Crystal record: PbMgSeTe (P2/m)

This crystal was derived from PbCdSeTe (P2/m; itself made from PbTe by substitution) by replacing Cd by Mg.

Method
VASP relaxed the cell in r2SCAN, with PBE PAW potentials (Mg, Se, Te, Pb_d), a 450 eV cutoff, Gaussian smearing of 0.1 eV. That geometry also served for the hybrid HSE06 (VASP). A copy was also relaxed with PBEsol (VASP).

Computing times, on virtual CPUs of a shared Intel Xeon server
Method | k-points | One run
r2SCAN (VASP) | 6×9×6 | 3.6 min on 8 CPUs
PBEsol (VASP) | 6×9×6 | 3.2 min on 2 CPUs
HSE06 (VASP) | 3×5×3 | 4.9 min on 16 CPUs
One run is the wall time to compute the 8-atom cell from scratch, at fixed geometry with those k-points, plus any analysis of its bands, orbitals and charges, which differs between methods.

Spin-orbit coupling is left out of the properties listed below, though the crystal holds Pb and Te.

Structure
{"space_group": "P2/m (No. 10)", "abc_angstrom": [7.381, 4.267, 7.492], "angles": [90, 109.09, 90], "sites": [["Se", "2m", 0.2395, 0, 0.222], ["Mg", "1b", 0, 0.5, 0], ["Mg", "1d", 0.5, 0, 0], ["Te", "2n", 0.7406, 0.5, 0.2164], ["Pb", "1c", 0, 0, 0.5], ["Pb", "1h", 0.5, 0.5, 0.5]]}

Properties
Property | r2SCAN | HSE06 | PBEsol
Band gap (eV) | 0.59 | 0.69 | 0.17
Formation energy (eV/atom) | −0.833 | n/a | −0.685
Volume per atom (Å³) | 27.88 | n/a | 27.13
Harmonic-mean electron mass (m_e) | 0.221 | n/a | n/a
Harmonic-mean hole mass (m_e) | 0.29 | n/a | n/a

In r2SCAN the gap is indirect; the valence edge is mainly Te p, Se p and Pb s; the conduction edge is mainly Pb p and Mg s.

Stability
At 0 K, the machine-learned potential PET-OMat-S finds it unstable, with imaginary vibration at the zone centre (down to 49i cm⁻¹).